Computed properties of Ba3SiGe2O9 (R-3m)

This crystal was built from BaSiO3 (R-3m) by replacing 66.7% of the Si by Ge in an ordered pattern.

Structure relaxed by r2SCAN in the program VASP. Also run on that structure: G0W0@r2SCAN (VASP). Relaxed separately: PBEsol (VASP) and the machine-learned potential SevenNet-0.

Computing times, on virtual CPUs of a shared Intel Xeon server
Method | k-points | One run
r2SCAN (VASP) | 5×5×5 | 5.3 min on 2 CPUs
PBEsol (VASP) | 5×5×5 | 4 min on 1 CPU
DD-PBE0 (VASP) | 3×3×3 | 5.2 min on 16 CPUs
HSE06 (VASP) | 3×3×3 | 7.8 min on 16 CPUs
G0W0@r2SCAN (VASP) | 3×3×3 | 20 min on 16 CPUs
evGW@r2SCAN (VASP) | 2×2×2 | 8.5 min on 16 CPUs
SevenNet-0 | n/a | under 1 s on 1 CPU
One run is the wall time to compute the 15-atom cell from scratch, at fixed geometry with those k-points, plus any analysis of its bands, orbitals and charges, which differs between methods. One run of DD-PBE0 (VASP) leaves out the run for its permittivity. Semilocal runs correct the energies, forces and stresses of HSE06 (VASP) for a coarse k-mesh, and a single run's time leaves them out.

The G0W0@r2SCAN gap is rough, as its basis and k-mesh aren't fully converged.

Trigonal, R-3m (No. 166, hexagonal axes), with a = 5.666 Å, c = 20.661 Å
O 9e (0, 1/2, 0), 18h (0.1901, 0.3802, 0.1117)
Si 3b (0, 0, 1/2)
Ge 6c (0, 0, 0.3809)
Ba 3a (0, 0, 0), 6c (0, 0, 0.2128)

Si has 2 Ge at 2.46 and 6 O at 1.81 Å.

Property | Method and value
Band gap (eV) | r2SCAN gives 2.43, G0W0@r2SCAN gives 4.08, PBEsol gives 1.88
Formation energy (eV/atom) | r2SCAN gives −2.669, PBEsol gives −2.550, SevenNet-0 gives −2.409
Volume per atom (Å³) | r2SCAN gives 12.77, PBEsol gives 12.61, SevenNet-0 gives 13.25
Bulk modulus (GPa) | r2SCAN gives 134, PBEsol gives 130, SevenNet-0 gives 114
Harmonic-mean electron mass (m_e) | r2SCAN gives 0.341, PBEsol gives 0.327
Harmonic-mean hole mass (m_e) | r2SCAN gives 2.19, PBEsol gives 2.07
Shear modulus (GPa) | r2SCAN gives 80, PBEsol gives 75, SevenNet-0 gives 61

In r2SCAN the gap is indirect; the valence edge is mainly O p. evGW@r2SCAN tends to overestimate gaps. The self-consistent evGW@r2SCAN in the program VASP gives a band gap of 4.66 eV.

At 0 K, PBEsol finds no imaginary vibration at the zone centre. Its r2SCAN energy of mixing from BaSiO3 and BaGeO3 in the R-3m structure is −23 meV/atom.